Relaxed structures: PbSi2C2Sn

Biaxial strain was applied to PbSi2C2Sn in the (0001) plane. Positive strain is tensile. Indices refer to the conventional cell of the ordered crystal (P3m1). The atoms and the rest of the lattice relaxed, so that the only stress is the imposed one.

PbSi2C2Sn (P3m1), -1.5% biaxial strain in the (0001) plane, relaxed in rev-vdW-DF2 (VASP):
{"group": "P3m1", "cell": {"a": 3.108, "c": 11.758}, "sites": [["C", "1b", "1/3", "2/3", 0.4023], ["C", "1c", "2/3", "1/3", 0.6148], ["Pb", "1a", 0, 0, 0.9055], ["Si", "1a", 0, 0, 0.6663], ["Si", "1c", "2/3", "1/3", 0.4512], ["Sn", "1b", "1/3", "2/3", 0.21]]}

PbSi2C2Sn (P3m1), -0.75% biaxial strain in the (0001) plane, relaxed in rev-vdW-DF2 (VASP):
{"group": "P3m1", "cell": {"a": 3.131, "c": 11.749}, "sites": [["C", "1b", "1/3", "2/3", 0.4027], ["C", "1c", "2/3", "1/3", 0.6149], ["Pb", "1a", 0, 0, 0.9053], ["Si", "1a", 0, 0, 0.666], ["Si", "1c", "2/3", "1/3", 0.4511], ["Sn", "1b", "1/3", "2/3", 0.21]]}

PbSi2C2Sn (P3m1), +0.75% biaxial strain in the (0001) plane, relaxed in rev-vdW-DF2 (VASP):
{"group": "P3m1", "cell": {"a": 3.179, "c": 11.721}, "sites": [["C", "1b", "1/3", "2/3", 0.4033], ["C", "1c", "2/3", "1/3", 0.6152], ["Pb", "1a", 0, 0, 0.9055], ["Si", "1a", 0, 0, 0.6656], ["Si", "1c", "2/3", "1/3", 0.4508], ["Sn", "1b", "1/3", "2/3", 0.2096]]}

PbSi2C2Sn (P3m1), +1.5% biaxial strain in the (0001) plane, relaxed in rev-vdW-DF2 (VASP):
{"group": "P3m1", "cell": {"a": 3.202, "c": 11.702}, "sites": [["C", "1b", "1/3", "2/3", 0.4034], ["C", "1c", "2/3", "1/3", 0.6154], ["Pb", "1a", 0, 0, 0.9057], ["Si", "1a", 0, 0, 0.6655], ["Si", "1c", "2/3", "1/3", 0.4507], ["Sn", "1b", "1/3", "2/3", 0.2093]]}

PbSi2C2Sn (P3m1), +1.5% biaxial strain in the (0001) plane, other dimensions held, relaxed in rev-vdW-DF2 (VASP):
{"group": "P3m1", "cell": {"a": 3.202, "c": 11.738}, "sites": [["C", "1b", "1/3", "2/3", 0.4037], ["C", "1c", "2/3", "1/3", 0.6151], ["Pb", "1a", 0, 0, 0.9048], ["Si", "1a", 0, 0, 0.6652], ["Si", "1c", "2/3", "1/3", 0.4509], ["Sn", "1b", "1/3", "2/3", 0.2102]]}
